Relaxed structures: Fe4Al3Si

In Fe4Al3Si, every Fe atom was replaced by Mn, Co or Os. Each began in the structure of Fe4Al3Si, and the atoms and the lattice relaxed within its symmetry.

Fe4Al3Si (P4/mmm), spin-polarized, relaxed in r2SCAN (doubtful):
{"group": "P4/mmm", "cell": {"a": 2.759, "c": 12.372}, "sites": [["Al", "1c", 0.5, 0.5, 0], ["Al", "2h", 0.5, 0.5, 0.2763], ["Fe", "2g", 0, 0, 0.1391], ["Fe", "2g", 0, 0, 0.3931], ["Si", "1d", 0.5, 0.5, 0.5]]}

Fe4Al3Si (P4/mmm), spin-polarized, relaxed in HISS:
{"group": "P4/mmm", "cell": {"a": 2.767, "c": 11.667}, "sites": [["Al", "1c", 0.5, 0.5, 0], ["Al", "2h", 0.5, 0.5, 0.2674], ["Fe", "2g", 0, 0, 0.1322], ["Fe", "2g", 0, 0, 0.3882], ["Si", "1d", 0.5, 0.5, 0.5]]}

Fe4Al3Si (P4/mmm), spin-polarized, relaxed in HSE06 (doubtful):
{"group": "P4/mmm", "cell": {"a": 2.757, "c": 12.648}, "sites": [["Al", "1c", 0.5, 0.5, 0], ["Al", "2h", 0.5, 0.5, 0.2852], ["Fe", "2g", 0, 0, 0.1443], ["Fe", "2g", 0, 0, 0.396], ["Si", "1d", 0.5, 0.5, 0.5]]}

Os4Al3Si (P4/mmm), relaxed in r2SCAN:
{"group": "P4/mmm", "cell": {"a": 2.974, "c": 11.964}, "sites": [["Al", "1c", 0.5, 0.5, 0], ["Al", "2h", 0.5, 0.5, 0.2499], ["Os", "2g", 0, 0, 0.1266], ["Os", "2g", 0, 0, 0.3826], ["Si", "1d", 0.5, 0.5, 0.5]]}

Os4Al3Si (P4/mmm), relaxed in HISS:
{"group": "P4/mmm", "cell": {"a": 2.954, "c": 11.879}, "sites": [["Al", "1c", 0.5, 0.5, 0], ["Al", "2h", 0.5, 0.5, 0.2505], ["Os", "2g", 0, 0, 0.1267], ["Os", "2g", 0, 0, 0.3827], ["Si", "1d", 0.5, 0.5, 0.5]]}

Os4Al3Si (P4/mmm), relaxed in HSE06:
{"group": "P4/mmm", "cell": {"a": 2.967, "c": 11.919}, "sites": [["Al", "1c", 0.5, 0.5, 0], ["Al", "2h", 0.5, 0.5, 0.2504], ["Os", "2g", 0, 0, 0.1267], ["Os", "2g", 0, 0, 0.3826], ["Si", "1d", 0.5, 0.5, 0.5]]}

Os4Al3Si (P4/mmm), held on the lattice of Fe4Al3Si, relaxed in PBEsol:
{"group": "P4/mmm", "cell": {"a": 2.805, "c": 11.319}, "sites": [["Al", "1c", 0.5, 0.5, 0], ["Al", "2h", 0.5, 0.5, 0.25], ["Os", "2g", 0, 0, 0.126], ["Os", "2g", 0, 0, 0.3799], ["Si", "1d", 0.5, 0.5, 0.5]]}

Os4Al3Si (P4/mmm), held on the lattice of Fe4Al3Si, relaxed in r2SCAN (doubtful: it relaxed to a cell whose proportions differ from the given one's by over 8%):
{"group": "P4/mmm", "cell": {"a": 2.759, "c": 12.371}, "sites": [["Al", "1c", 0.5, 0.5, 0], ["Al", "2h", 0.5, 0.5, 0.2519], ["Os", "2g", 0, 0, 0.1266], ["Os", "2g", 0, 0, 0.3829], ["Si", "1d", 0.5, 0.5, 0.5]]}

Os4Al3Si (P4/mmm), held on the lattice of Fe4Al3Si, relaxed in HSE06 (doubtful: a control may not isolate what it is meant to, or may not be quite as described):
{"group": "P4/mmm", "cell": {"a": 2.772, "c": 11.743}, "sites": [["Al", "1c", 0.5, 0.5, 0], ["Al", "2h", 0.5, 0.5, 0.2511], ["Os", "2g", 0, 0, 0.1263], ["Os", "2g", 0, 0, 0.3812], ["Si", "1d", 0.5, 0.5, 0.5]]}
